Relaxed structures: RuAl2

Hydrostatic pressure was applied to RuAl2. The atoms and the lattice relaxed at each pressure.

RuAl2 (I4/mmm), relaxed in revPBE (GPAW):
{"group": "I4/mmm", "cell": {"a": 3.168, "c": 8.516}, "sites": [["Al", "4e", 0, 0, 0.3404], ["Ru", "2a", 0, 0, 0]]}

RuAl2 (I4/mmm), relaxed in PBEsol (SIESTA):
{"group": "I4/mmm", "cell": {"a": 3.132, "c": 8.426}, "sites": [["Al", "4e", 0, 0, 0.34], ["Ru", "2a", 0, 0, 0]]}

RuAl2 (I4/mmm), at 4 GPa, relaxed in PBE (VASP):
{"group": "I4/mmm", "cell": {"a": 3.127, "c": 8.402}, "sites": [["Al", "4e", 0, 0, 0.3401], ["Ru", "2a", 0, 0, 0]]}

RuAl2 (I4/mmm), at 4 GPa, relaxed in PBEsol (SIESTA):
{"group": "I4/mmm", "cell": {"a": 3.11, "c": 8.367}, "sites": [["Al", "4e", 0, 0, 0.3396], ["Ru", "2a", 0, 0, 0]]}

RuAl2 (I4/mmm), at 8 GPa, relaxed in PBE (VASP):
{"group": "I4/mmm", "cell": {"a": 3.106, "c": 8.343}, "sites": [["Al", "4e", 0, 0, 0.3397], ["Ru", "2a", 0, 0, 0]]}

RuAl2 (I4/mmm), at 8 GPa, relaxed in PBEsol (SIESTA):
{"group": "I4/mmm", "cell": {"a": 3.09, "c": 8.312}, "sites": [["Al", "4e", 0, 0, 0.3393], ["Ru", "2a", 0, 0, 0]]}

RuAl2 (I4/mmm), at 12 GPa, relaxed in PBE (VASP):
{"group": "I4/mmm", "cell": {"a": 3.086, "c": 8.289}, "sites": [["Al", "4e", 0, 0, 0.3394], ["Ru", "2a", 0, 0, 0]]}

RuAl2 (I4/mmm), at 12 GPa, relaxed in revPBE (GPAW):
{"group": "I4/mmm", "cell": {"a": 3.101, "c": 8.33}, "sites": [["Al", "4e", 0, 0, 0.3393], ["Ru", "2a", 0, 0, 0]]}

RuAl2 (I4/mmm), at 12 GPa, relaxed in r2SCAN (GPAW):
{"group": "I4/mmm", "cell": {"a": 3.07, "c": 8.283}, "sites": [["Al", "4e", 0, 0, 0.3395], ["Ru", "2a", 0, 0, 0]]}

RuAl2 (I4/mmm), at 12 GPa, relaxed in PBEsol (SIESTA):
{"group": "I4/mmm", "cell": {"a": 3.072, "c": 8.263}, "sites": [["Al", "4e", 0, 0, 0.339], ["Ru", "2a", 0, 0, 0]]}
